Orthorhombic In3Ni2 from first principles

This crystal was derived from Al3Ni2 (Immm; itself made from Al by substitution) by replacing Al by In.

Method
The geometry is from r2SCAN (our DFT code, 500 eV cutoff) under symmetry constraints. Values from the hybrid HSE06 (our DFT code) and PBEsol (our DFT code) follow a separate relaxation.

Computing times, on virtual CPUs of a shared Intel Xeon server
Method | k-points | One run
r2SCAN (our DFT code) | 13×13×13 | 2.3 min on 2 CPUs
PBEsol (our DFT code) | 13×13×13 | 2 min on 1 CPU
r2SCAN+rVV10 (our DFT code) | 13×13×13 | 2.5 min on 1 CPU
HSE06 (our DFT code) | 11×11×11 | 69 s on 16 CPUs
RPA@r2SCAN (VASP) | n/a | not given
One run is the wall time to compute the 5-atom cell from scratch, at fixed geometry with those k-points, plus any analysis of its bands, orbitals and charges, which differs between methods. The RPA's time for a cell covers about twenty starts of its program, on the primitive cell and several k-meshes, which count as one run.

The cell's proportions changed by 29% as it relaxed. To within 0.02 Å, the relaxed crystal has the higher symmetry I4/mmm. A machine-learned potential finds that this structure, once disturbed, distorts and gains at least 105 meV per atom. In a test of crystals so near a higher symmetry, about one in twenty had stopped over 1 meV per atom short of its minimum. The properties listed below are for a state with no moment on Ni. HSE06 tends to make a metal's bands too wide and its moments too large, so a GGA is often nearer to measurement. The density of states is a broadened average over interpolated bands, and can be 20% or more from the value at the Fermi level itself.

Structure
The crystal is orthorhombic (Immm). Its primitive cell in POSCAR format:
In3Ni2
1.0
0 0 -3.5996
0 -3.5983 0
-7.0033 1.7992 1.7998
In Ni
3 2
Direct
0.6344 0.6344 0.2688
0 0 0
0.3656 0.3656 0.7312
0.8154 0.8154 0.6308
0.1846 0.1846 0.3692

Stability
At 0 K, r2SCAN finds no imaginary vibration at the zone centre, though PBEsol finds it unstable against strain. In r2SCAN it is unstable against its elements. The RPA's numerical error is about 5 meV per atom in a crystal with a clear gap and 15 in one without, or at times three times that, so it doesn't resolve smaller differences. Its formation energies count from magnetic elements whose own energies can be 0.1 to 0.2 eV per atom off. In RPA@r2SCAN (VASP), at the r2SCAN geometry, this crystal's formation energy from the elements is 0.027 eV/atom.

Properties
Property | r2SCAN | HSE06 | PBEsol
Formation energy (eV/atom) | 0.042 | −0.030 | 0.033
Volume per atom (Å³) | 18.14 | 18.20 | 17.72
Density of states at E_F (states/eV per atom) | 0.33 | 0.26 | 0.35
Highest phonon at Γ (cm⁻¹) | 227 | 223 | 227

It has no band gap in r2SCAN, and the states at the Fermi level are mainly In p and Ni d. It has none in HSE06 either. The hybrid HSE12s in our DFT code has no result, as it relaxes the parent to another structure.

Experiment
A sample of this composition has been made, with a cell that fits P-3m1 (quoted by Ramos de Debiaggi et al., 2013).